Magnetic moments of Na2CaNiF7 (Ima2)

The starting structure is that of Na2MgAlF7 (Ima2), with Al replaced by Ni, and Mg replaced by Ca.

VASP relaxed the atoms and the lattice in PBE+U, with PBE PAW potentials (F, Na_pv, Ca_pv, Ni_pv), a 520 eV cutoff, Gaussian smearing of 0.05 eV, U = 6.2 eV on Ni d and 4×4×4 k-points along the computed cell's own vectors. r2SCAN was run once at that geometry, with no U, from the same starting spins. The spins are collinear and spin–orbit coupling is left out, so no moment has an orbital part. An atom's moment is the part within a sphere round it, so the atoms' moments needn't add up to the cell's. In a test, such moments on V to Ni lay typically 0.2 to 0.4 μB from measured ordered moments. In a test, a search of spin orders like the one below ended with antiparallel spins for three in four known antiferromagnets, and with parallel ones for seven in eight ferromagnets.

Computing times, on virtual CPUs of a shared server
Method | k-points | Work | Runs | Total CPU time
PBE+U (VASP) | 4×4×4 | 1 cell of 22 atoms, relaxed | 6 | 5.1 h
r2SCAN (VASP) | 4×4×4 | 1 cell of 22 atoms, fixed geometry | 1 | 2.4 h
A total includes any relaxation, mostly from another method's geometry, and further runs for band edges, spin states, other properties or references, whose cells and meshes can differ.

A machine-learned potential finds that the relaxed structure, once disturbed, distorts and gains about 29 meV per atom or more. The PBE+U formation energy is against the pure elements, each relaxed by the same method but with no U on Ni. It includes the fitted corrections of Wang et al. (2021) that the Materials Project uses: −0.462 eV for each F and −2.541 eV for each Ni. In a test on known compounds, such values lay typically 0.05 eV per atom from measured enthalpies, and over 0.18 in one case of ten. It doesn't show whether the crystal is stable against other compounds.

The crystal is orthorhombic (Ima2). Its 22-atom cell in POSCAR format:
Na2CaNiF7
1.0
-5.5456 3.7974 3.8926
5.5456 -3.7974 3.8926
5.5456 3.7974 -3.8926
F Na Ca Ni
14 4 2 2
Direct
0.5295 0.9593 0.3376
0.6218 0.1919 0.6624
0.6218 0.4593 0.9298
0.5295 0.6919 0.0702
0.1681 0.6058 0.3374
0.2684 0.8307 0.6626
0.2684 0.1058 0.9376
0.1681 0.3307 0.0624
0.9889 0.6436 0.8453
0.7983 0.1436 0.1547
0.6267 0.4549 0.2972
0.1577 0.3295 0.7028
0.1577 0.9549 0.3282
0.6267 0.8295 0.6718
0.9317 0.998 0.4337
0.5642 0.498 0.5663
0.9653 0.9653 0
0.9653 0.4653 0.5
0.8982 0.3953 0.0029
0.3924 0.8953 0.9971
0.4006 0.4006 0
0.4006 0.9006 0.5

Spin moments in μB, in the same order of atoms:
PBE+U: 0.09 0.09 0.09 0.09 0.08 0.08 0.08 0.08 0.00 0.00 0.12 0.12 0.12 0.12 0.00 0.00 0.00 0.00 0.02 0.02 2.34 2.34
r2SCAN: 0.04 0.04 0.04 0.04 0.04 0.04 0.04 0.04 0.00 0.00 −0.05 −0.05 −0.05 −0.05 0.00 0.00 0.00 0.00 0.01 0.01 0.92 0.92

Property | Method and value
Net spin moment of the 22-atom cell | PBE+U gives 6.00 μB, r2SCAN gives 2.00 μB
Formation energy | PBE+U gives −2.933 eV/atom
Volume | PBE+U gives 14.90 Å³ per atom

In PBE+U the state given has parallel spins, and a gap at the computed k-points. Its spins started with sizes of 1 μB on Ni. The crystal was first relaxed from a start with parallel spins, and one other pattern of signs was then tried at that geometry. The first state is the one given. The other had antiparallel spins that cancel, and lay within 1 meV per atom of Ni of it, above or below. So small a difference leaves the true order open. The relaxation kept the symmetry of the atoms and their starting spins. Any distortions of under 0.02 Å were then averaged out. r2SCAN reached another spin state than PBE+U did.